Relaxed structures from a DFT study of interstitial Zn in SiO2 (P3221)

They can include metastable forms and reference structures, such as a clean host or a free molecule. Learned potentials proposed many of the starting structures, and made any amorphous part.

A periodic cell (O48Si24Zn), relaxed in HSE06:
73
Lattice="-4.9196 -8.521 0 -9.8392 0 0 0 0 -10.8317" pbc="T T T"
Zn -14.665 -8.407 -10.783
Si -8.484 -6.304 -10.755
O -11.975 -6.067 -10.206
O -4.741 -1.717 -10.175
O -7.033 -6.018 -10.123
O -9.773 -1.943 -10.133
O -7.219 -2.488 -9.827
O -2.403 -2.777 -9.716
O -9.516 -6.759 -9.612
O -4.468 -6.101 -9.329
Si -11.008 -6.528 -9.029
Si -8.595 -2.325 -9.038
Si -3.761 -2.242 -9.013
Si -5.99 -6.32 -8.918
O -11.516 -7.918 -8.38
O -6.306 -7.849 -8.419
O -9.027 -3.7 -8.356
O -4.419 -3.42 -8.175
O -8.508 -1.137 -7.957
O -3.383 -1.021 -8.047
O -10.925 -5.422 -7.843
O -6.247 -5.315 -7.681
Si -7.349 -8.47 -7.34
Si -7.566 -0.013 -7.258
Si -9.98 -4.301 -7.193
Si -5.232 -4.232 -7.054
O -8.267 -7.282 -6.78
O -13.433 -7.42 -6.591
O -10.889 -3.126 -6.574
O -6.204 -3.213 -6.289
O -6.648 -0.652 -6.101
O -1.632 -0.625 -6.113
O -9.045 -4.891 -6.023
O -4.176 -4.914 -6.041
Si -8.458 -6.303 -5.522
Si -3.637 -6.302 -5.427
Si -10.986 -1.997 -5.426
Si -6.145 -1.95 -5.304
O -12.002 -6.074 -4.819
O -4.628 -1.743 -4.809
O -7.081 -6.085 -4.731
O -9.554 -1.744 -4.738
O -9.52 -6.98 -4.529
O -4.624 -6.814 -4.256
O -2.178 -2.473 -4.282
O -7.084 -2.276 -4.045
Si -10.9 -6.643 -3.785
Si -6.058 -6.555 -3.579
Si -3.643 -2.266 -3.649
Si -8.58 -2.088 -3.5
O -11.345 -8.058 -3.157
O -4.143 -3.647 -3.004
O -6.549 -7.933 -2.875
O -9.027 -3.457 -2.8
O -10.623 -5.528 -2.663
O -6.01 -5.403 -2.461
O -3.584 -1.146 -2.481
O -8.584 -0.875 -2.422
Si -12.347 -8.348 -1.926
Si -9.915 -4.374 -1.831
Si -5.059 -4.269 -1.815
Si -2.619 -0.077 -1.795
O -12.934 -6.926 -1.513
O -6.001 -3.088 -1.233
O -11.044 -3.441 -1.14
O -8.384 -7.481 -1.03
O -8.986 -4.962 -0.658
O -1.72 -0.894 -0.679
O -6.634 -0.574 -0.722
O -4.176 -4.875 -0.639
Si -6.145 -1.969 -0.09
Si -3.648 -6.31 -0.001
Si -1.364 -2.344 -0.004

A periodic cell (O48Si24Zn, charge -1, net moment 1 μB), relaxed in HSE06:
73
Lattice="-4.9196 -8.521 0 -9.8392 0 0 0 0 -10.8317" pbc="T T T"
Si -8.556 -6.294 -10.796
Si -3.641 -6.292 -10.788
O -9.53 -2.524 -10.461
O -4.622 -1.729 -10.246
O -11.991 -6.027 -10.136
O -7.161 -5.829 -10.14
Zn -14.104 -8.513 -9.926
O -2.232 -2.671 -9.729
O -7.067 -2.481 -9.727
O -9.545 -6.786 -9.629
O -4.621 -5.977 -9.415
Si -8.557 -2.214 -9.078
Si -3.63 -2.211 -9.076
Si -11.002 -6.522 -8.979
Si -6.128 -6.144 -8.944
O -6.41 -7.664 -8.408
O -8.99 -3.64 -8.351
O -11.494 -7.91 -8.311
O -4.245 -3.423 -8.235
O -3.366 -0.977 -8.076
O -10.869 -5.409 -7.814
O -6.287 -5.111 -7.714
O -8.179 -1.439 -7.606
Si -7.377 -8.408 -7.341
Si -9.92 -4.247 -7.215
Si -7.471 -0.082 -7.153
Si -5.143 -4.139 -7.114
O -8.337 -7.293 -6.701
O -13.474 -7.514 -6.63
O -10.877 -3.11 -6.579
O -5.937 -3.026 -6.298
O -1.598 -0.586 -6.167
O -4.168 -4.971 -6.134
O -9.029 -4.86 -6.004
O -6.5 -0.466 -5.914
Si -13.497 -6.357 -5.506
Si -8.48 -6.27 -5.469
Si -10.96 -1.959 -5.463
Si -6.051 -1.848 -5.225
O -12.004 -6.164 -4.944
O -7.073 -6.077 -4.719
O -9.543 -1.702 -4.748
O -4.597 -1.583 -4.601
O -9.514 -6.911 -4.421
O -4.619 -6.808 -4.29
O -2.159 -2.433 -4.325
O -7.086 -2.349 -4.1
Si -10.974 -6.654 -3.809
Si -6.037 -6.55 -3.578
Si -3.56 -2.236 -3.564
Si -8.578 -2.153 -3.536
O -11.419 -8.034 -3.115
O -4.111 -3.646 -3.034
O -6.513 -7.923 -2.874
O -9.085 -3.54 -2.905
O -10.876 -5.468 -2.742
O -5.958 -5.399 -2.462
O -8.553 -0.995 -2.414
O -3.406 -1.218 -2.328
Si -12.392 -8.428 -1.881
Si -10.07 -4.363 -1.926
Si -5.001 -4.262 -1.824
Si -2.451 -0.096 -1.695
O -13.108 -7.077 -1.421
O -11.205 -3.38 -1.328
O -5.954 -3.103 -1.222
O -8.282 -7.523 -0.969
O -9.18 -5.086 -0.803
O -4.069 -4.868 -0.691
O -6.578 -0.603 -0.725
O -1.485 -0.831 -0.622
Si -11.04 -2.353 -0.094
Si -6.082 -1.99 -0.057

A periodic cell (O48Si24Zn, charge -2), relaxed in HSE06:
73
Lattice="-4.9196 -8.521 0 -9.8392 0 0 0 0 -10.8317" pbc="T T T"
Si -6.091 -1.929 -10.79
Si -13.176 -5.935 -10.729
O -7.333 -6.316 -10.365
O -4.718 -6.726 -10.25
O -9.621 -2.222 -10.222
O -4.765 -1.668 -9.915
O -9.83 -6.745 -9.731
O -7.102 -2.628 -9.743
O -2.156 -2.277 -9.68
Si -6.072 -6.494 -9.388
O -12.321 -5.623 -9.383
Si -8.569 -2.482 -9.108
Si -3.544 -2.051 -8.957
Si -11.097 -6.489 -8.78
O -5.837 -5.157 -8.538
O -6.316 -7.723 -8.377
O -11.633 -7.934 -8.32
O -8.9 -3.872 -8.33
O -3.914 -3.386 -8.107
O -8.516 -1.305 -7.963
O -3.416 -0.83 -7.88
O -10.627 -5.658 -7.48
Si -5.073 -4.266 -7.448
Si -7.25 -8.372 -7.229
Si -7.626 -0.186 -7.243
Si -9.786 -4.342 -7.089
O -6.21 -3.314 -6.821
O -10.757 -3.167 -6.573
O -13.518 -7.653 -6.515
O -8.017 -7.198 -6.439
O -4.467 -5.192 -6.276
O -1.393 -0.625 -6.176
O -6.643 -0.827 -6.136
O -8.818 -4.767 -5.875
Si -6.111 -2.252 -5.615
Si -3.845 -6.439 -5.473
Si -10.803 -2.001 -5.459
Si -8.497 -6.215 -5.254
O -4.553 -2.164 -5.219
O -12.273 -6.012 -4.849
O -9.382 -1.806 -4.748
O -9.798 -6.806 -4.537
O -6.971 -2.782 -4.381
O -2.082 -2.393 -4.369
O -4.861 -6.896 -4.303
O -7.301 -5.977 -4.216
Si -3.608 -2.163 -3.912
Si -11.172 -6.473 -3.734
Si -8.331 -2.344 -3.604
Si -6.078 -6.504 -3.325
O -3.778 -0.686 -3.287
O -11.664 -7.786 -3.007
O -4.009 -3.403 -2.975
O -8.941 -3.673 -2.942
O -10.953 -5.207 -2.782
O -6.6 -7.807 -2.516
O -8.003 -1.287 -2.514
O -5.614 -5.359 -2.3
Si -3.045 -0.064 -1.978
Si -10.062 -4.193 -1.902
Si -12.541 -8.309 -1.663
Si -4.81 -4.063 -1.747
O -8.892 -7.436 -1.321
O -11.007 -3.085 -1.289
O -5.838 -3.014 -1.135
O -2.795 -1.269 -1.008
Zn -9.812 -0.021 -0.937
O -12.223 -6.755 -0.833
O -9.256 -4.953 -0.718
O -3.838 -4.548 -0.556
O -6.578 -0.564 -0.585
Si -1.287 -1.79 -0.212
Si -8.848 -6.368 -0.114

A periodic cell (O48Si24Zn, charge -4), relaxed in HSE06:
73
Lattice="-4.9196 -8.521 0 -9.8392 0 0 0 0 -10.8317" pbc="T T T"
Si -11.032 -2.302 -10.679
Si -5.741 -1.875 -10.579
O -6.901 -5.624 -10.397
O -11.886 -6.006 -10.321
O -9.586 -1.932 -10.114
O -9.538 -5.49 -10.027
O -4.567 -6.425 -9.718
O -4.719 -3.026 -9.687
O -7.063 -2.426 -9.643
Zn -4.543 -0.022 -9.566
O -2.103 -2.836 -9.476
Si -10.743 -6.596 -9.206
Si -6.053 -6.234 -9.139
Si -8.477 -2.269 -8.977
Si -3.536 -2.801 -8.659
O -6.606 -7.589 -8.592
O -11.99 -7.551 -8.376
O -8.873 -3.593 -8.151
O -10.727 -5.519 -7.874
O -6.073 -5.197 -7.892
O -8.574 -1.099 -7.874
Si -2.841 -0.137 -7.834
O -3.658 -4.167 -7.741
O -3.599 -1.724 -7.452
Si -12.647 -8.403 -7.265
Si -9.85 -4.41 -7.171
Si -5.059 -4.359 -6.989
O -1.482 -0.753 -6.909
O -8.356 -7.694 -6.53
O -5.901 -3.063 -6.507
O -13.666 -7.488 -6.393
O -10.807 -3.357 -6.388
O -6.675 -0.537 -6.189
O -8.882 -5.109 -6.051
Si -1.237 -1.865 -5.823
O -4.658 -5.112 -5.613
Si -6.213 -1.888 -5.464
Si -8.526 -6.564 -5.447
Si -3.839 -6.432 -5.211
O -9.738 -1.427 -4.992
O -12.178 -6.086 -4.732
O -2.368 -1.993 -4.652
O -7.201 -6.37 -4.516
O -7.378 -2.411 -4.464
O -4.948 -1.544 -4.547
O -9.712 -6.955 -4.397
O -4.676 -7.016 -3.965
Si -8.822 -2.058 -3.841
Si -11.093 -6.629 -3.661
Si -3.647 -1.934 -3.704
Si -6.075 -6.467 -3.375
O -9.527 -3.413 -3.33
O -3.851 -3.366 -3
O -11.642 -7.95 -2.949
O -5.853 -5.03 -2.693
O -10.896 -5.477 -2.555
O -8.706 -1.053 -2.602
O -3.472 -0.789 -2.575
O -6.459 -7.585 -2.294
Si -9.95 -4.28 -2.041
Si -4.84 -4.041 -1.879
Si -7.668 -0.095 -1.784
Si -7.525 -8.485 -1.502
O -8.572 -4.898 -1.473
O -13.472 -7.455 -1.098
O -5.64 -2.912 -1.131
O -3.878 -4.924 -0.961
O -10.823 -3.382 -1.039
O -8.441 -7.426 -0.704
O -6.85 -0.878 -0.733
O -1.822 -0.986 -0.552
Si -8.379 -5.861 -0.164
Si -13.338 -6.21 -0.062

A periodic cell (O48Si24Zn, charge -3, net moment 1 μB), relaxed in HSE06:
73
Lattice="-4.9196 -8.521 0 -9.8392 0 0 0 0 -10.8317" pbc="T T T"
Si -3.772 -6.515 -10.68
Si -8.458 -6.373 -10.75
O -9.261 -2.698 -10.742
O -4.549 -1.766 -10.281
O -12.027 -6.182 -10.159
O -7.087 -5.888 -10.063
Zn -9.589 -0.052 -9.948
O -2.136 -2.657 -9.781
O -9.52 -6.766 -9.613
O -6.999 -2.394 -9.646
O -4.488 -5.825 -9.173
Si -8.604 -2.04 -9.207
Si -3.509 -2.171 -9.129
Si -11.01 -6.526 -9.002
Si -6.019 -6.092 -8.868
O -9.115 -3.466 -8.425
O -11.384 -7.88 -8.206
O -4.121 -3.296 -8.169
O -3.255 -0.868 -8.207
O -6.276 -7.529 -8.131
O -10.911 -5.333 -7.905
O -6.323 -4.956 -7.748
O -8.151 -1.388 -7.595
Si -7.355 -8.373 -7.298
Si -9.978 -4.157 -7.313
Si -5.113 -4.06 -7.171
Si -7.45 -0.058 -7.137
O -8.412 -7.322 -6.69
O -13.436 -7.463 -6.609
O -10.963 -3.116 -6.546
O -5.924 -2.949 -6.362
O -4.193 -4.922 -6.151
O -9.05 -4.813 -6.143
O -1.705 -0.613 -6.072
O -6.52 -0.426 -5.84
Si -3.688 -6.304 -5.509
Si -8.54 -6.205 -5.544
Si -1.197 -1.994 -5.408
Si -6.094 -1.848 -5.235
O -12.077 -6.081 -4.854
O -7.127 -5.975 -4.812
O -9.619 -1.742 -4.696
O -4.652 -1.669 -4.563
O -9.567 -6.8 -4.472
O -4.709 -6.77 -4.344
O -2.219 -2.493 -4.265
O -7.15 -2.437 -4.171
Si -11.001 -6.614 -3.774
Si -6.134 -6.497 -3.654
Si -3.623 -2.286 -3.504
Si -8.604 -2.202 -3.521
O -11.381 -8.041 -3.144
O -6.691 -7.866 -3.022
O -4.119 -3.691 -2.917
O -9.103 -3.571 -2.864
O -10.864 -5.482 -2.674
O -6.052 -5.377 -2.518
O -8.487 -1.019 -2.454
O -3.527 -1.175 -2.355
Si -12.339 -8.455 -1.884
Si -10.034 -4.4 -1.818
Si -5.054 -4.35 -1.751
Si -2.43 -0.147 -1.778
O -13.061 -7.146 -1.413
O -11.182 -3.507 -1.166
O -5.981 -3.176 -1.147
O -1.301 -1.005 -1.065
O -9.036 -5.248 -0.884
O -8.143 -7.673 -0.813
O -6.472 -0.651 -0.791
O -4.221 -5.075 -0.639
Si -10.82 -2.296 -0.07
Si -6.049 -2.008 -0.022

A periodic cell (O48Si24Zn, charge +2), relaxed in DD-RSH-CAM:
73
Lattice="-4.9196 -8.521 0 -9.8392 0 0 0 0 -10.8317" pbc="T T T"
Zn -4.897 -8.452 -10.778
Si -8.574 -6.296 -10.823
O -7.179 -5.975 -10.115
O -12.056 -5.929 -10.087
O -9.706 -1.78 -10.145
O -4.735 -1.804 -10.113
O -4.751 -6.721 -9.852
O -7.227 -2.496 -9.806
O -9.629 -6.738 -9.722
O -2.32 -2.595 -9.737
Si -11.009 -6.477 -8.985
Si -6.149 -6.413 -9.001
Si -8.573 -2.272 -9.019
Si -3.698 -2.244 -8.993
O -6.516 -7.853 -8.429
O -11.575 -7.831 -8.386
O -9.083 -3.601 -8.355
O -4.169 -3.563 -8.262
O -8.489 -1.055 -8.011
O -3.468 -1.062 -7.97
O -10.872 -5.38 -7.851
O -5.959 -5.338 -7.883
Si -12.482 -8.502 -7.255
Si -7.454 -8.503 -7.274
Si -9.954 -4.269 -7.178
Si -5.074 -4.231 -7.135
O -13.425 -7.408 -6.591
O -8.344 -7.362 -6.626
O -6.019 -3.152 -6.461
O -10.853 -3.146 -6.514
O -6.656 -0.669 -6.152
O -1.62 -0.654 -6.168
O -9 -4.923 -6.088
O -4.168 -4.934 -6.044
Si -8.52 -6.301 -5.447
Si -3.66 -6.311 -5.43
Si -6.132 -1.968 -5.397
Si -1.17 -1.991 -5.429
O -12.053 -6.088 -4.808
O -7.133 -6.094 -4.697
O -9.626 -1.716 -4.693
O -4.712 -1.675 -4.736
O -9.594 -6.822 -4.386
O -4.658 -6.796 -4.281
O -2.252 -2.429 -4.348
O -7.15 -2.369 -4.237
Si -10.998 -6.519 -3.71
Si -3.664 -2.207 -3.664
Si -6.072 -6.532 -3.604
Si -8.584 -2.176 -3.589
O -4.18 -3.564 -3.015
O -6.528 -7.874 -2.85
O -11.527 -7.818 -2.938
O -9.045 -3.534 -2.906
O -10.859 -5.387 -2.6
O -5.941 -5.409 -2.477
O -3.497 -1.144 -2.466
O -8.498 -1.049 -2.428
Si -9.95 -4.319 -1.875
Si -5.053 -4.24 -1.879
Si -7.453 -0.011 -1.833
Si -2.597 -0.031 -1.817
O -10.937 -3.295 -1.131
O -5.969 -3.182 -1.133
O -13.339 -7.484 -0.972
O -8.372 -7.494 -1.024
O -9.049 -4.993 -0.754
O -4.047 -4.876 -0.787
O -1.599 -0.759 -0.693
O -6.561 -0.687 -0.717
Si -3.562 -6.138 -0.013
Si -1.291 -2.229 -0.015
Si -6.111 -2.053 -0.025

A periodic cell (O48Si24Zn, charge +1, net moment 1 μB), relaxed in DD-RSH-CAM:
73
Lattice="-4.9196 -8.521 0 -9.8392 0 0 0 0 -10.8317" pbc="T T T"
Si -3.832 -6.525 -10.817
Si -6.038 -2.056 -10.782
Si -10.801 -1.829 -10.77
O -12.263 -5.959 -10.25
O -4.59 -1.814 -10.171
O -7.232 -6.137 -9.988
O -9.459 -1.494 -10.019
O -9.784 -6.646 -9.886
O -2.069 -2.326 -9.721
O -4.793 -6.875 -9.63
O -7.065 -2.368 -9.608
Si -11.145 -6.362 -9.131
Si -3.526 -2.192 -9.049
Si -6.15 -6.485 -8.882
Si -8.467 -2.091 -8.913
O -11.616 -7.67 -8.376
O -3.931 -3.583 -8.385
O -9.062 -3.443 -8.33
O -10.991 -5.15 -8.123
O -6.61 -7.734 -8.032
O -5.902 -5.226 -7.956
O -3.5 -1.06 -7.942
O -8.345 -1.028 -7.743
Si -10.044 -4.162 -7.302
Si -4.933 -4.165 -7.278
Si -12.358 -8.383 -7.155
Si -7.624 -8.508 -7.084
O -5.8 -2.975 -6.687
O -10.958 -3.104 -6.545
O -8.676 -7.499 -6.446
O -13.257 -7.326 -6.39
O -9.188 -4.969 -6.235
O -4.109 -4.847 -6.101
O -6.395 -0.503 -6.138
O -1.869 -0.699 -5.936
Si -6.024 -1.923 -5.519
Si -8.708 -6.259 -5.449
Si -1.285 -2.057 -5.359
Si -3.666 -6.166 -5.333
O -7.239 -6.043 -4.884
O -9.716 -1.767 -4.686
O -7.204 -2.453 -4.593
O -4.711 -1.766 -4.641
O -12.169 -5.847 -4.522
O -4.783 -6.632 -4.3
O -2.291 -2.632 -4.254
O -9.68 -6.534 -4.213
Si -6.25 -6.465 -3.717
Si -8.515 -2.198 -3.749
Si -3.684 -2.299 -3.558
Si -11.064 -6.298 -3.481
O -6.699 -7.816 -3.01
O -8.89 -3.553 -2.992
O -4.26 -3.632 -2.866
O -11.502 -7.618 -2.728
O -8.264 -1.085 -2.65
O -6.262 -5.295 -2.626
O -10.882 -5.127 -2.363
O -3.463 -1.188 -2.438
Si -5.269 -4.35 -1.849
Si -9.697 -4.182 -1.804
Si -7.438 -0.048 -1.789
Si -2.563 -0.025 -1.834
O -8.405 -7.521 -1.052
O -13.424 -7.728 -0.959
O -6.035 -3.294 -0.962
O -4.374 -5.297 -0.876
O -10.497 -3.074 -0.944
O -8.789 -4.98 -0.801
Zn -2.577 -4.074 -0.794
O -6.467 -0.765 -0.762
O -1.498 -0.618 -0.796
Si -8.55 -6.338 -0.004

A periodic cell (O48Si24Zn), relaxed in DD-RSH-CAM:
73
Lattice="-4.9196 -8.521 0 -9.8392 0 0 0 0 -10.8317" pbc="T T T"
Zn -14.706 -8.442 -10.796
Si -8.5 -6.332 -10.756
O -12.039 -6.077 -10.138
O -7.101 -6.016 -10.071
O -9.835 -1.932 -10.082
O -4.822 -1.749 -10.097
O -7.302 -2.474 -9.901
O -2.468 -2.751 -9.783
O -9.574 -6.738 -9.662
O -4.537 -6.073 -9.398
Si -11.022 -6.501 -9.02
Si -8.616 -2.291 -9.049
Si -3.77 -2.228 -9.006
Si -6.019 -6.286 -8.923
O -6.299 -7.792 -8.395
O -11.493 -7.853 -8.313
O -9.017 -3.627 -8.317
O -4.368 -3.374 -8.105
O -3.324 -0.99 -8.12
O -8.471 -1.083 -8.026
O -10.874 -5.374 -7.889
O -6.213 -5.262 -7.715
Si -7.314 -8.477 -7.357
Si -7.544 -0.016 -7.261
Si -9.939 -4.298 -7.194
Si -5.192 -4.234 -7.05
O -8.226 -7.342 -6.732
O -13.395 -7.473 -6.54
O -10.829 -3.172 -6.507
O -6.128 -3.26 -6.222
O -6.655 -0.739 -6.159
O -1.599 -0.691 -6.191
O -4.162 -4.985 -6.093
O -8.992 -4.943 -6.096
Si -8.47 -6.335 -5.531
Si -13.495 -6.336 -5.425
Si -10.998 -2.016 -5.426
Si -6.165 -1.977 -5.296
O -12.068 -6.097 -4.764
O -7.151 -6.133 -4.675
O -9.629 -1.743 -4.663
O -4.699 -1.721 -4.736
O -9.595 -6.942 -4.597
O -4.688 -6.809 -4.304
O -2.248 -2.442 -4.347
O -7.157 -2.271 -4.095
Si -10.918 -6.614 -3.788
Si -6.073 -6.536 -3.576
Si -3.661 -2.228 -3.647
Si -8.604 -2.059 -3.485
O -11.312 -8.006 -3.123
O -4.127 -3.575 -2.955
O -6.523 -7.871 -2.806
O -10.6 -5.466 -2.732
O -9.034 -3.387 -2.73
O -5.967 -5.349 -2.53
O -3.528 -1.099 -2.521
O -8.535 -0.838 -2.449
Si -12.299 -8.356 -1.919
Si -9.896 -4.376 -1.838
Si -5.031 -4.265 -1.823
Si -2.582 -0.077 -1.786
O -12.867 -6.971 -1.443
O -5.958 -3.128 -1.181
O -10.991 -3.491 -1.07
O -8.329 -7.547 -0.951
O -6.598 -0.633 -0.771
O -8.968 -5.047 -0.736
O -4.158 -4.936 -0.705
O -1.678 -0.945 -0.734
Si -6.161 -1.999 -0.086
Si -3.66 -6.329 -0.002
Si -1.373 -2.365 -0.003

A periodic cell (O48Si24Zn, charge -1, net moment 1 μB), relaxed in DD-RSH-CAM:
73
Lattice="-4.9196 -8.521 0 -9.8392 0 0 0 0 -10.8317" pbc="T T T"
Si -8.575 -6.303 -10.787
Si -3.67 -6.285 -10.791
O -9.615 -2.582 -10.373
O -4.711 -1.74 -10.169
O -12.082 -6.027 -10.055
O -7.263 -5.794 -10.042
Zn -14.278 -8.514 -9.926
O -2.335 -2.708 -9.825
O -7.158 -2.481 -9.809
O -9.635 -6.77 -9.704
O -4.704 -5.921 -9.503
Si -8.587 -2.221 -9.076
Si -3.65 -2.202 -9.084
Si -11.033 -6.503 -8.978
Si -6.157 -6.081 -8.939
O -6.381 -7.591 -8.389
O -11.488 -7.861 -8.271
O -8.974 -3.597 -8.28
O -4.222 -3.363 -8.172
O -3.272 -0.947 -8.175
O -10.822 -5.389 -7.851
O -6.244 -5.052 -7.728
O -8.109 -1.412 -7.678
Si -7.311 -8.422 -7.378
Si -9.885 -4.273 -7.198
Si -7.442 -0.085 -7.162
Si -5.105 -4.127 -7.094
O -8.261 -7.374 -6.665
O -13.441 -7.56 -6.595
O -10.822 -3.187 -6.491
O -1.521 -0.66 -6.279
O -4.149 -5.032 -6.193
O -5.856 -3.055 -6.214
O -8.987 -4.953 -6.06
O -6.488 -0.512 -5.948
Si -13.515 -6.39 -5.516
Si -8.489 -6.342 -5.478
Si -10.962 -1.98 -5.472
Si -6.064 -1.853 -5.209
O -12.07 -6.187 -4.894
O -9.608 -1.71 -4.687
O -7.152 -6.15 -4.644
O -9.592 -6.949 -4.52
O -4.676 -1.551 -4.506
O -4.684 -6.797 -4.351
O -2.237 -2.356 -4.397
O -7.153 -2.324 -4.15
Si -10.985 -6.65 -3.826
Si -6.04 -6.527 -3.568
Si -3.57 -2.163 -3.556
Si -8.597 -2.12 -3.525
O -11.409 -7.989 -3.084
O -4.066 -3.554 -2.978
O -6.438 -7.847 -2.762
O -10.79 -5.443 -2.824
O -9.069 -3.477 -2.848
O -5.902 -5.32 -2.548
O -3.336 -1.134 -2.367
O -8.521 -0.948 -2.447
Si -12.364 -8.425 -1.874
Si -10.03 -4.376 -1.946
Si -4.964 -4.235 -1.841
Si -2.388 -0.081 -1.66
O -13.036 -7.104 -1.35
O -11.163 -3.444 -1.313
O -5.901 -3.122 -1.184
O -8.189 -7.554 -0.867
O -9.151 -5.145 -0.868
O -4.05 -4.912 -0.762
O -6.571 -0.651 -0.767
O -1.458 -0.907 -0.643
Si -11.071 -2.419 -0.099
Si -6.112 -2.008 -0.058

A periodic cell (O48Si24Zn, charge -3, net moment 1 μB), relaxed in DD-RSH-CAM:
73
Lattice="-4.9196 -8.521 0 -9.8392 0 0 0 0 -10.8317" pbc="T T T"
Si -3.772 -6.507 -10.716
Si -8.46 -6.351 -10.723
O -9.42 -2.721 -10.603
O -4.647 -1.79 -10.2
O -12.092 -6.118 -10.118
O -7.207 -5.782 -9.94
O -2.235 -2.693 -9.903
Zn -9.641 -0.004 -9.921
O -9.605 -6.724 -9.694
O -7.124 -2.404 -9.713
O -4.565 -5.765 -9.299
Si -3.524 -2.168 -9.146
Si -8.658 -2.01 -9.147
Si -11.041 -6.475 -9.021
Si -6.042 -6.009 -8.861
O -9.131 -3.388 -8.304
O -3.156 -0.869 -8.295
O -11.383 -7.801 -8.197
O -6.271 -7.411 -8.09
O -4.066 -3.268 -8.138
O -10.884 -5.292 -7.947
O -6.236 -4.876 -7.729
O -8.038 -1.363 -7.631
Si -7.272 -8.397 -7.365
Si -9.953 -4.19 -7.266
Si -7.409 -0.031 -7.153
Si -5.036 -4.024 -7.135
O -8.352 -7.444 -6.683
O -13.406 -7.477 -6.615
O -10.907 -3.234 -6.392
O -5.759 -2.92 -6.271
O -9.014 -4.953 -6.202
O -4.144 -4.952 -6.176
O -1.606 -0.692 -6.211
O -6.505 -0.426 -5.872
Si -8.569 -6.336 -5.575
Si -3.716 -6.336 -5.527
Si -1.214 -2.007 -5.407
Si -6.108 -1.813 -5.214
O -12.16 -6.15 -4.796
O -7.25 -6.116 -4.715
O -9.682 -6.929 -4.628
O -9.71 -1.731 -4.607
O -4.794 -6.778 -4.437
O -4.782 -1.571 -4.391
O -7.244 -2.398 -4.265
O -2.338 -2.356 -4.337
Si -11.022 -6.691 -3.825
Si -6.137 -6.482 -3.64
Si -8.63 -2.179 -3.52
Si -3.65 -2.153 -3.461
O -11.392 -8.066 -3.13
O -9.074 -3.548 -2.854
O -6.549 -7.786 -2.83
O -10.722 -5.543 -2.797
O -4.07 -3.543 -2.832
O -5.981 -5.248 -2.667
O -8.459 -1.028 -2.448
O -3.443 -1.042 -2.354
Si -12.317 -8.483 -1.873
Si -9.966 -4.483 -1.904
Si -5.022 -4.31 -1.781
Si -2.342 -0.111 -1.674
O -12.965 -7.168 -1.377
O -11.143 -3.647 -1.254
O -5.954 -3.214 -1.092
O -1.323 -1.113 -1.006
O -8.988 -5.289 -0.946
O -4.212 -5.136 -0.755
O -6.471 -0.717 -0.817
O -8.035 -7.664 -0.692
Si -10.915 -2.475 -0.163
Si -6.1 -2.041 -0.006

A periodic cell (O48Si24Zn, charge -4), relaxed in DD-RSH-CAM:
73
Lattice="-4.9196 -8.521 0 -9.8392 0 0 0 0 -10.8317" pbc="T T T"
Si -11.07 -2.236 -10.707
Si -5.787 -1.895 -10.57
O -7.076 -5.865 -10.28
O -12.027 -5.971 -10.226
O -9.689 -5.606 -10.073
O -9.708 -1.834 -10.014
O -4.695 -6.506 -9.842
O -7.182 -2.403 -9.766
O -4.847 -3.041 -9.634
O -2.235 -2.799 -9.62
Zn -4.613 0 -9.491
Si -10.891 -6.574 -9.142
Si -6.086 -6.328 -9.108
Si -8.525 -2.233 -9.003
Si -3.591 -2.797 -8.723
O -6.461 -7.629 -8.35
O -12.17 -7.353 -8.214
O -8.916 -3.565 -8.223
O -6.018 -5.182 -7.996
O -10.719 -5.471 -7.883
O -8.491 -1.106 -7.88
O -3.628 -4.127 -7.786
Si -2.801 -0.115 -7.771
O -3.625 -1.673 -7.594
Si -12.598 -8.439 -7.215
Si -9.81 -4.403 -7.209
Si -5.001 -4.427 -7.059
O -1.564 -0.857 -6.799
O -8.322 -7.723 -6.455
O -5.795 -3.167 -6.476
O -10.719 -3.384 -6.367
O -6.476 -0.618 -6.382
O -8.797 -5.126 -6.179
O -13.544 -7.768 -6.105
O -4.597 -5.303 -5.789
Si -1.23 -1.951 -5.754
Si -6.109 -1.918 -5.555
Si -8.509 -6.528 -5.47
Si -3.836 -6.53 -5.151
O -9.781 -1.498 -4.905
O -12.236 -6.086 -4.629
O -7.34 -2.314 -4.609
O -2.364 -2.184 -4.628
O -4.885 -1.586 -4.603
O -9.738 -6.806 -4.469
O -7.231 -6.31 -4.507
O -4.749 -6.944 -3.917
Si -8.708 -1.992 -3.86
Si -3.638 -1.986 -3.716
Si -11.051 -6.497 -3.645
Si -6.14 -6.41 -3.357
O -9.253 -3.321 -3.183
O -3.927 -3.352 -2.959
O -11.459 -7.785 -2.831
O -8.508 -0.89 -2.75
O -5.908 -4.989 -2.685
O -3.413 -0.81 -2.658
O -10.822 -5.28 -2.647
O -6.558 -7.501 -2.283
Si -9.843 -4.203 -2.001
Si -4.89 -4.044 -1.86
Si -7.536 -0.019 -1.807
Si -7.575 -8.477 -1.548
O -8.58 -4.95 -1.38
O -13.38 -7.451 -1.104
O -5.655 -2.943 -1.076
O -3.951 -4.962 -0.981
O -10.712 -3.297 -1.026
O -8.567 -7.491 -0.775
O -6.774 -0.88 -0.799
O -1.839 -0.949 -0.618
Si -13.402 -6.222 -0.076
Si -8.497 -5.984 -0.139
